Relaxed structures: In2CS

One point defect at a time was put into In2CS: C vacancy; S vacancy; O interstitial. The perfect cell has 28 atoms. Its lattice was held, and the atoms relaxed.

A neutral C vacancy in In2CS (R3m), 28-atom cell, relaxed in PBEsol (GPAW):
{"group": "R3", "cell": {"a": 10.029, "c": 19.789}, "sites": [["C", "9b", 0.0435, 0.2302, 0.5781], ["C", "9b", 0.1394, 0.7058, 0.9101], ["In", "3a", 0, 0, 0.2662], ["In", "3a", 0, 0, 0.8441], ["In", "9b", 0.0525, 0.242, 0.4686], ["In", "9b", 0.0546, 0.2694, 0.9329], ["In", "9b", 0.137, 0.7146, 0.8004], ["In", "9b", 0.1409, 0.7099, 0.2713], ["S", "3a", 0, 0, 0.4048], ["S", "9b", 0.0479, 0.2374, 0.0695], ["S", "9b", 0.1579, 0.7121, 0.4096]]}

A neutral S vacancy in In2CS (R3m), 28-atom cell, relaxed in PBEsol (GPAW):
{"group": "R3", "cell": {"a": 10.029, "c": 19.789}, "sites": [["C", "3a", 0, 0, 0.1988], ["C", "9b", 0.0471, 0.2361, 0.8667], ["C", "9b", 0.1434, 0.7154, 0.199], ["In", "3a", 0, 0, 0.0899], ["In", "3a", 0, 0, 0.5478], ["In", "9b", 0.0395, 0.2057, 0.7574], ["In", "9b", 0.0452, 0.2379, 0.2187], ["In", "9b", 0.142, 0.7143, 0.5557], ["In", "9b", 0.1453, 0.719, 0.0896], ["S", "9b", 0.0544, 0.2475, 0.3595], ["S", "9b", 0.1432, 0.7235, 0.694]]}

A neutral O interstitial in In2CS (R3m), 28-atom cell, relaxed in PBEsol (GPAW):
29
Lattice="-3.7905 -4.3769 -6.5964 1.8953 -5.4711 6.5964 -5.6858 1.0942 6.5964" pbc="T T T"
S -1.921 -3.313 -2.461
S -3.682 -6.678 -2.312
S -5.724 -3.117 -2.291
In -9.401 -3.257 0.1
In -1.9 -3.249 0.241
In -3.752 -6.579 0.332
In -5.671 -3.261 0.365
C -1.825 -1.039 0.511
C -1.868 -7.677 0.686
C -7.567 -4.386 0.673
C -3.776 -4.37 0.709
O -1.449 -0.766 1.859
In -1.919 -7.796 2.808
In -5.698 -7.657 2.809
In -3.819 -4.463 2.841
In -7.664 -4.368 2.808
In -5.737 -1.069 2.834
In -0.101 -4.416 2.852
In -1.987 -1.133 3.772
S -1.945 -5.552 4.122
S -5.75 -5.481 4.132
S -4.028 -2.335 4.271
In -1.875 -5.469 6.808
In -5.685 -5.459 6.889
In -3.814 -2.208 6.96
C -3.773 -6.543 7.307
C -5.715 -3.274 7.324
C -1.877 -3.279 7.273
S -3.794 -4.358 10.65
